Computed properties of Tl2Mn3Se4 (Fmmm)

Tl2Mn3Se4 was modelled from Tl2Ni3Se4 (Fmmm) by replacing Ni by Mn.

How was it computed?
The geometry is from PBEsol (GPAW, 600 eV cutoff) under symmetry constraints. Values from the machine-learned potential MACE-MPA-0 follow a separate relaxation.

Computing times, on virtual CPUs of a shared Intel Xeon server
Method | k-points | One run
PBEsol (GPAW) | 6×6×6 | 5.8 min on 8 CPUs
r2SCAN (GPAW) | 6×6×6 | 19 min on 8 CPUs
MACE-MPA-0 | n/a | under 1 s on 1 CPU
One run is the wall time to compute the 9-atom cell from scratch, at fixed geometry with those k-points, plus any analysis of its bands, orbitals and charges, which differs between methods.

The formation energy's elemental references include antiferromagnetic fcc Mn. Bulk Tl2Mn3Se4 was computed with parallel spins. At its relaxed geometry under PBEsol, one antiparallel start ends about 35 meV per magnetic atom lower, so the moment, gap and stability given are not the ground state's.

What does the calculation predict?
Method | Formation energy (eV/atom) | Spin moment per atom (μB) | Volume per atom (Å³)
PBEsol | −0.233 | 1.01 | 21.52
MACE-MPA-0 | −0.339 | n/a | 26.56

It has no band gap in PBEsol. The hybrid HSE06 in the program VASP has no result, as it failed a test of convergence.

What is known of its stability?
At 0 K, MACE-MPA-0 finds almost no stiffness against one strain.

Where are the atoms?
The crystal is orthorhombic (Fmmm). Its primitive cell in extended XYZ format, in Å:
9
Lattice="5.2364 0 -6.2536 0 2.9578 -6.2536 5.2364 2.9578 0" pbc="T T T"
Mn 0 0 0
Mn 2.618 1.479 0
Mn 2.618 1.479 -6.254
Se 1.706 2.958 -7.947
Se 8.767 2.958 -4.561
Se 8.767 2.958 -7.947
Se 1.706 2.958 -4.561
Tl 5.236 2.958 -4.645
Tl 5.236 2.958 -7.862